Relaxed structures: Sn3SSe5

Sheets with different numbers of layers were taken from layered Sn3SSe5, stacked as in the bulk. Each sheet stands free in vacuum, and its atoms and in-plane lattice relaxed.

Sn3SSe5 (Cm), relaxed in PBE+D3(BJ) (GPAW):
{"group": "Cm", "cell": {"a": 13.631, "b": 3.811, "c": 8.899, "beta": 103.39}, "sites": [["S", "2a", 0.3593, 0.5, 0.4742], ["Se", "2a", 0.0333, 0.5, 0.7972], ["Se", "2a", 0.1334, 0, 0.5315], ["Se", "2a", 0.2027, 0, 0.1338], ["Se", "2a", 0.3004, 0.5, 0.865], ["Se", "2a", 0.4681, 0, 0.2009], ["Sn", "2a", 0.0003, 0, 0.0002], ["Sn", "2a", 0.1693, 0.5, 0.3339], ["Sn", "2a", 0.3332, 0, 0.6634]]}

A sheet of Sn3SSe5 (Cm), 1 layer, relaxed in r2SCAN+D3(BJ) (VASP):
9
Lattice="3.7967 0 0 -1.8983 9.8445 0 0 0 16.2105" pbc="T T F"
Se 1.898 1.13 6.512
Se 1.898 7.623 6.517
S 0 4.377 6.7
Sn 0 0.003 8.089
Sn 1.898 3.3 8.126
Sn 0 6.541 8.112
Se 0 2.176 9.695
Se 1.898 5.475 9.713
Se 0 8.753 9.671

A sheet of Sn3SSe5 (Cm), 1 layer, relaxed in PBE+D3(BJ) (GPAW):
9
Lattice="3.7964 0 0 -1.8982 9.8405 0 0 0 16.2105" pbc="T T F"
Se 1.898 1.128 6.49
Se 1.898 7.621 6.496
S 0 4.376 6.68
Sn 0 0.002 8.089
Sn 1.898 3.298 8.124
Sn 0 6.539 8.113
Se 0 2.175 9.715
Se 1.898 5.473 9.733
Se 0 8.75 9.694

A sheet of Sn3SSe5 (Cm), 2 layers, relaxed in r2SCAN+D3(BJ) (VASP):
18
Lattice="3.7991 0 0 -1.8996 9.8513 0 0 0 22.1927" pbc="T T F"
Se 1.9 1.126 6.407
Se 1.9 7.636 6.4
S 0 4.38 6.581
Sn 0 0 7.986
Sn 1.9 3.305 8.006
Sn 0 6.548 7.99
Se 0 2.183 9.578
Se 1.9 5.485 9.589
Se 0 8.75 9.564
Se 1.9 1.053 12.621
Se 0 4.395 12.617
S 1.9 7.654 12.785
Sn 1.9 3.274 14.2
Sn 0 6.573 14.211
Sn 1.9 9.816 14.207
Se 0 2.175 15.777
Se 1.9 5.457 15.788
Se 0 8.745 15.802

A sheet of Sn3SSe5 (Cm), 2 layers, relaxed in PBE+D3(BJ) (GPAW):
18
Lattice="3.8032 0 0 -1.9016 9.8577 0 0 0 22.1927" pbc="T T F"
Se 1.902 1.127 6.502
Se 1.902 7.648 6.484
S 0 4.381 6.67
Sn 1.902 3.31 8.116
Sn 0 6.555 8.089
Sn -1.902 9.856 8.102
Se 0 2.187 9.709
Se 1.902 5.496 9.711
Se 0 8.749 9.695
Se 1.902 1.052 12.494
Se 0 4.396 12.486
S 1.902 7.659 12.658
Sn 1.902 3.274 14.091
Sn 0 6.576 14.099
Sn 1.902 9.822 14.101
Se 0 2.176 15.69
Se 1.902 5.46 15.697
Se 0 8.747 15.713
